Relaxed structures: Si3Ge2Sn

In Si3Ge2Sn, every Si atom was replaced by V, Hf, Ta or Pb. Each began in the structure of Si3Ge2Sn, and the atoms and the lattice relaxed within its symmetry.

Si3Ge2Sn (I-4m2), relaxed in PBEsol (VASP):
{"group": "I-4m2", "cell": {"a": 4.011, "c": 17.139}, "sites": [["Ge", "4f", 0, 0.5, 0.5952], ["Si", "2c", 0, 0.5, 0.25], ["Si", "4e", 0, 0, 0.1737], ["Sn", "2b", 0, 0, 0.5]]}

Si3Ge2Sn (I-4m2), relaxed in OFR2 (VASP):
{"group": "I-4m2", "cell": {"a": 4.0, "c": 17.107}, "sites": [["Ge", "4f", 0, 0.5, 0.595], ["Si", "2c", 0, 0.5, 0.25], ["Si", "4e", 0, 0, 0.1736], ["Sn", "2b", 0, 0, 0.5]]}

Si3Ge2Sn (I-4m2), relaxed in AM05 (SIESTA):
{"group": "I-4m2", "cell": {"a": 4.032, "c": 17.227}, "sites": [["Ge", "4f", 0, 0.5, 0.5953], ["Si", "2c", 0, 0.5, 0.25], ["Si", "4e", 0, 0, 0.1739], ["Sn", "2b", 0, 0, 0.5]]}

Pb3Ge2Sn (I-4m2), relaxed in OFR2 (VASP):
{"group": "I-4m2", "cell": {"a": 4.486, "c": 19.776}, "sites": [["Ge", "4f", 0, 0.5, 0.5748], ["Pb", "2c", 0, 0.5, 0.25], ["Pb", "4e", 0, 0, 0.1543], ["Sn", "2b", 0, 0, 0.5]]}

Pb3Ge2Sn (I-4m2), relaxed in AM05 (SIESTA):
{"group": "I-4m2", "cell": {"a": 4.54, "c": 20.058}, "sites": [["Ge", "4f", 0, 0.5, 0.5748], ["Pb", "2c", 0, 0.5, 0.25], ["Pb", "4e", 0, 0, 0.1541], ["Sn", "2b", 0, 0, 0.5]]}
